Tetragonal PdCu2AuSn2 from first principles

This crystal was derived from AgCu2AuSn2 (I4mm; itself made from CuAuSn by substitution) by replacing Ag by Pd.

Structure relaxed by PBEsol in the program GPAW. Relaxed separately: the machine-learned potential PET-OMat-S and PBE (VASP).

Computing times, on virtual CPUs of a shared server
Method | k-points | One run
PBEsol (GPAW) | 9×9×9 | 1.7 min on 8 CPUs
PBE (VASP) | 9×9×9 | not given
LAK (VASP) | 9×9×9 | not given
PET-OMat-S | n/a | under 1 s on 1 CPU
One run is the wall time to compute the 6-atom cell from scratch, at fixed geometry with those k-points, plus any analysis of its bands, orbitals and charges, which differs between methods.

The density of states is a broadened average over interpolated bands, and can be 20% or more from the value at the Fermi level itself.

{"space_group": "I4mm (No. 107)", "abc_angstrom": [3.942, 3.942, 13.163], "angles": [90, 90, 90], "sites": [["Cu", "4b", 0, 0.5, 0.0023], ["Pd", "2a", 0, 0, 0.1323], ["Sn", "2a", 0, 0, 0.335], ["Sn", "2a", 0, 0, 0.658], ["Au", "2a", 0, 0, 0.8701]]}

Property | Method and value
Formation energy (eV/atom) | PBEsol gives −0.217, PET-OMat-S gives −0.183, PBE gives −0.181
Volume per atom (Å³) | PBEsol gives 17.05, PET-OMat-S gives 17.96, PBE gives 17.93
Bulk modulus (GPa) | PET-OMat-S gives 93
Density of states at E_F (states/eV per atom) | PBEsol gives 0.29, PBE gives 0.31

It has no band gap in PBEsol.

At 0 K, PET-OMat-S finds no imaginary vibration in a supercell of 24 atoms.